Relaxed structures: RhNi7

In RhNi7, one Ni atom in 28 (next to 10 Ni and 2 Rh) was replaced by Pd or Pt. All runs used one cell of 32 atoms, in which the atoms and the lattice relaxed.

Pd substituting for Ni (next to 10 Ni and 2 Rh) in RhNi7 (Fm-3m), 1 in 28, spin-polarized, relaxed in PBEsol:
{"group": "Cmmm", "cell": {"a": 9.99, "b": 10.031, "c": 7.046}, "sites": [["Ni", "2a", 0, 0, 0], ["Ni", "2c", 0, 0.5, 0.5], ["Ni", "2d", 0, 0, 0.5], ["Ni", "4e", 0.25, 0.25, 0], ["Ni", "4f", 0.25, 0.25, 0.5], ["Ni", "4g", 0.2455, 0, 0], ["Ni", "4j", 0, 0.2492, 0.5], ["Ni", "16r", 0.1248, 0.1243, 0.2512], ["Ni", "16r", 0.1267, 0.3718, 0.2533], ["Pd", "2b", 0, 0.5, 0], ["Rh", "4h", 0.2497, 0.5, 0.5], ["Rh", "4i", 0, 0.2447, 0]]}

Pd substituting for Ni (next to 10 Ni and 2 Rh) in RhNi7 (Fm-3m), 1 in 28, spin-polarized, relaxed in r2SCAN:
{"group": "Cmmm", "cell": {"a": 10.044, "b": 10.084, "c": 7.079}, "sites": [["Ni", "2a", 0, 0, 0], ["Ni", "2c", 0, 0.5, 0.5], ["Ni", "2d", 0, 0, 0.5], ["Ni", "4e", 0.25, 0.25, 0], ["Ni", "4f", 0.25, 0.25, 0.5], ["Ni", "4g", 0.2457, 0, 0], ["Ni", "4j", 0, 0.2491, 0.5], ["Ni", "16r", 0.125, 0.1243, 0.2511], ["Ni", "16r", 0.1266, 0.3715, 0.2535], ["Pd", "2b", 0, 0.5, 0], ["Rh", "4h", 0.2497, 0.5, 0.5], ["Rh", "4i", 0, 0.2444, 0]]}

Pt substituting for Ni (next to 10 Ni and 2 Rh) in RhNi7 (Fm-3m), 1 in 28, spin-polarized, relaxed in PBEsol:
{"group": "Cmmm", "cell": {"a": 9.993, "b": 10.04, "c": 7.05}, "sites": [["Ni", "2a", 0, 0, 0], ["Ni", "2c", 0, 0.5, 0.5], ["Ni", "2d", 0, 0, 0.5], ["Ni", "4e", 0.25, 0.25, 0], ["Ni", "4f", 0.25, 0.25, 0.5], ["Ni", "4g", 0.2456, 0, 0], ["Ni", "4j", 0, 0.2492, 0.5], ["Ni", "16r", 0.1247, 0.1243, 0.2514], ["Ni", "16r", 0.1266, 0.3721, 0.2531], ["Pt", "2b", 0, 0.5, 0], ["Rh", "4h", 0.2498, 0.5, 0.5], ["Rh", "4i", 0, 0.2442, 0]]}

Pt substituting for Ni (next to 10 Ni and 2 Rh) in RhNi7 (Fm-3m), 1 in 28, spin-polarized, relaxed in r2SCAN:
{"group": "Cmmm", "cell": {"a": 10.046, "b": 10.093, "c": 7.085}, "sites": [["Ni", "2a", 0, 0, 0], ["Ni", "2c", 0, 0.5, 0.5], ["Ni", "2d", 0, 0, 0.5], ["Ni", "4e", 0.25, 0.25, 0], ["Ni", "4f", 0.25, 0.25, 0.5], ["Ni", "4g", 0.2456, 0, 0], ["Ni", "4j", 0, 0.2491, 0.5], ["Ni", "16r", 0.1248, 0.1242, 0.2513], ["Ni", "16r", 0.1265, 0.3718, 0.2533], ["Pt", "2b", 0, 0.5, 0], ["Rh", "4h", 0.2498, 0.5, 0.5], ["Rh", "4i", 0, 0.244, 0]]}
